Relaxed structures: MnFeCo3Ni3

The amount of Cu in MnFeCo3Ni3 was varied, by putting it in place of one Co atom (next to 4 Co, 4 Fe and 4 Ni) in cells of 32 and 16 atoms. In each cell the atoms and the lattice relaxed.

Cu substituting for Co (next to 4 Co, 4 Fe and 4 Ni) in MnFeCo3Ni3 (P-4m2), 8.33% Cu, spin-polarized, relaxed in PBEsol (VASP):
{"group": "I-4m2", "cell": {"a": 7.042, "c": 13.751}, "sites": [["Co", "2d", 0, 0.5, 0.75], ["Co", "4e", 0, 0, 0.2501], ["Co", "8i", 0, 0.2479, 0.3732], ["Co", "8i", 0, 0.2496, 0.8721], ["Cu", "2c", 0, 0.5, 0.25], ["Fe", "8h", 0.247, 0.253, 0.75], ["Mn", "8g", 0.2498, 0.2498, 0], ["Ni", "2a", 0, 0, 0], ["Ni", "2b", 0, 0, 0.5], ["Ni", "4f", 0, 0.5, 0.0005], ["Ni", "8i", 0, 0.2507, 0.1259], ["Ni", "8i", 0, 0.2509, 0.6253]]}

Cu substituting for Co (next to 4 Co, 4 Fe and 4 Ni) in MnFeCo3Ni3 (P-4m2), 16.7% Cu, spin-polarized, relaxed in PBEsol (VASP):
{"group": "I-42m", "cell": {"a": 4.991, "c": 13.761}, "sites": [["Co", "2b", 0, 0, 0.5], ["Co", "8i", 0.2483, 0.2483, 0.6228], ["Cu", "2a", 0, 0, 0], ["Fe", "4c", 0, 0.5, 0], ["Mn", "4d", 0, 0.5, 0.25], ["Ni", "4e", 0, 0, 0.2507], ["Ni", "8i", 0.2488, 0.2488, 0.8758]]}
